Crystal record: Ag4Cr2O5 (Fddd)

The starting structure is that of Na4Mn2O5 (Fddd), with Mn replaced by Cr, and Na replaced by Ag.

VASP relaxed the atoms and the lattice in PBE+U, with PBE PAW potentials (O, Cr_pv, Ag), a 520 eV cutoff, Gaussian smearing of 0.05 eV, U = 3.7 eV on Cr d and 5×5×5 k-points along the computed cell's own vectors. r2SCAN was run once at that geometry, with no U, from the same starting spins. Its potential for Cr has the 3p shell in the core. The spins are collinear and spin–orbit coupling is left out, so no moment has an orbital part. An atom's moment is the part within a sphere round it, so the atoms' moments needn't add up to the cell's. In a test, such moments on V to Ni lay typically 0.2 to 0.4 μB from measured ordered moments. In a test, a search of spin orders like the one below ended with antiparallel spins for three in four known antiferromagnets, and with parallel ones for seven in eight ferromagnets.

Computing times, on virtual CPUs of a shared Intel Xeon server
Method | k-points | Work | Runs | Total CPU time
PBE+U (VASP) | 5×5×5 | 1 cell of 22 atoms, relaxed | 8 | 6.9 h
r2SCAN (VASP) | 5×5×5 | 1 cell of 22 atoms, fixed geometry | 1 | 92 min
A total includes any relaxation, mostly from another method's geometry, and further runs for band edges, spin states, other properties or references, whose cells and meshes can differ.

A machine-learned potential finds that the relaxed structure, once disturbed, distorts and gains about 32 meV per atom or more. The atoms moved far, or the cell changed much in shape, as it relaxed. So its bonds may not be those of the starting structure. In a metal, r2SCAN tends to overstate moments. The PBE+U formation energy is against the pure elements, each relaxed by the same method but with no U on Cr. It includes the fitted corrections of Wang et al. (2021) that the Materials Project uses: −0.687 eV for each O and −1.999 eV for each Cr. In a test on known compounds, such values lay typically 0.05 eV per atom from measured enthalpies, and over 0.18 in one case of ten. It doesn't show whether the crystal is stable against other compounds.

The crystal is orthorhombic (Fddd). Its 22-atom cell in extended XYZ format, in Å:
22
Lattice="2.9818 4.2777 0 -2.9818 4.2777 0 2.9818 0 11.8813" pbc="T T T"
O 1.491 2.139 5.941
O 0 4.278 7.267
O 1.491 6.416 1.313
O 1.491 6.416 10.569
O 0 4.278 4.628
O 2.982 4.278 7.253
O 2.982 4.278 4.614
O 1.491 2.139 10.555
O 0 0 0
O 1.491 2.139 1.327
Cr 1.491 4.037 5.941
Cr 0 1.898 0
Cr 0 6.658 0
Cr 1.491 0.241 5.941
Ag 4.422 4.28 9.705
Ag 2.932 6.419 8.117
Ag -1.441 4.28 2.177
Ag 1.541 4.275 9.705
Ag 3.032 2.136 8.117
Ag 0.05 6.419 3.764
Ag -0.05 2.136 3.764
Ag 1.441 4.275 2.177

Spin moments in μB, in the same order of atoms:
PBE+U: 0.00 0.00 0.00 0.00 0.00 0.00 0.00 0.00 0.00 0.00 2.89 2.89 −2.89 −2.89 0.00 0.00 0.00 0.00 0.00 0.00 0.00 0.00
r2SCAN: 0.00 0.00 0.00 0.00 0.00 0.00 0.00 0.00 0.00 0.00 2.76 2.76 −2.76 −2.76 0.00 0.00 0.00 0.00 0.00 0.00 0.00 0.00

Property | Method and value
Net spin moment of the 22-atom cell | PBE+U gives 0.00 μB, r2SCAN gives 0.00 μB
Formation energy | PBE+U gives −1.028 eV/atom
Volume | PBE+U gives 13.78 Å³ per atom

In PBE+U the state given has antiparallel spins that cancel, and no gap or one of under 0.1 eV. Its spins started with sizes of 4 μB on Cr. The crystal was first relaxed from a start with parallel spins, and two other patterns of signs were then tried at that geometry. The lower lay 10 meV per atom of Cr below the first state, so it was relaxed in its turn and is the one given. The first had parallel spins, with a net moment of 11.95 μB for this cell. An order that wasn't tried may lie lower. The relaxation kept the symmetry of the atoms and their starting spins. Any distortions of under 0.02 Å were then averaged out.